Crystal record: AlAsSiO (P4/nmm)

AlAsSiO was built from CrAsSiO (P4/nmm) by replacing Cr by Al.

Structure relaxed by r2SCAN in our DFT code. Relaxed separately: the hybrid HSE06 (our DFT code).

Computing times, on virtual CPUs of a shared Intel Xeon server
Method | k-points | One run
r2SCAN (our DFT code) | 9×9×4 | 2.6 min on 1 CPU
r2SCAN (our DFT code, second run) | 9×9×4 | 94 s on 1 CPU
HSE06 (our DFT code) | 7×7×3 | 2.7 min on 2 CPUs
HSE06 (VASP) | 10×10×4 | not given
One run is the wall time to compute the 8-atom cell from scratch, at fixed geometry with those k-points, plus any analysis of its bands, orbitals and charges, which differs between methods. HSE06 (VASP) takes its exact exchange from every second k-point along each axis.

The cell's proportions changed by 39% as it relaxed. A machine-learned potential finds that this structure, once disturbed, distorts and gains at least 150 meV per atom. r2SCAN: This metal's phonons change too much with the k-mesh or smearing to give. HSE06 tends to make a metal's bands too wide and its moments too large, so a GGA is often nearer to measurement. The density of states is a broadened average over interpolated bands, and can be 20% or more from the value at the Fermi level itself.

Property | Method and value
Formation energy (eV/atom) | r2SCAN gives −1.003, HSE06 gives −0.952
Volume per atom (Å³) | r2SCAN gives 16.11, HSE06 gives 15.99
Density of states at E_F (states/eV per atom) | r2SCAN gives 0.23, HSE06 gives 0.14

It has no band gap in r2SCAN, and the states at the Fermi level are mainly As p. It has none in HSE06 either. The machine-learned potential CHGNet 0.3.0 has no result, as it relaxes the crystal to another structure.

At 0 K, r2SCAN finds it unstable, with imaginary vibration at the zone centre (down to 238i cm⁻¹).

The crystal is tetragonal (P4/nmm). Its primitive cell in extended XYZ format, in Å:
8
Lattice="3.4608 0 0 0 3.4608 0 0 0 10.7631" pbc="T T T"
O 0 0 5.382
O 1.73 1.73 5.382
Si 0 0 0
Si 1.73 1.73 0
Al 1.73 0 6.152
Al 0 1.73 4.611
As 1.73 0 8.56
As 0 1.73 2.203